Crystal record: Sc2SeTe2 (R-3m)

Sc2SeTe2 was derived from Sb2SeTe2 (R-3m) by replacing Sb by Sc.

The geometry is from PBE+D3(BJ) (VASP, 450 eV cutoff) under symmetry constraints.

Computing times, on virtual CPUs of a shared server
Method | k-points | One run
PBE+D3(BJ) (VASP) | 10×10×10 | 2.8 min on 1 CPU
One run is the wall time to compute the 5-atom cell from scratch, at fixed geometry with those k-points, plus any analysis of its bands, orbitals and charges, which differs between methods.

The density of states is a broadened average over interpolated bands, and can be 20% or more from the value at the Fermi level itself.

Formation energy (eV/atom): PBE+D3(BJ) gives −1.346
Volume per atom (Å³): PBE+D3(BJ) gives 25.90
Density of states at E_F (states/eV per atom): PBE+D3(BJ) gives 0.12

It has no band gap in PBE+D3(BJ), and the states at the Fermi level are mainly Sc d and Te p.

At 0 K, local-orbital LDA in the program CP2K finds no imaginary vibration at the zone centre.

The crystal is trigonal (R-3m). Its primitive cell in JSON:
{"lattice_angstrom": [[1.9649, 3.4032, 0.0], [-1.9649, 3.4032, 0.0], [0.0, -2.2688, 9.6849]], "species": ["Se", "Sc", "Sc", "Te", "Te"], "fractional": [[0.5, 0.5, 0.5], [0.1092, 0.1092, 0.3277], [0.8908, 0.8908, 0.6723], [0.2815, 0.2815, 0.8444], [0.7185, 0.7185, 0.1556]]}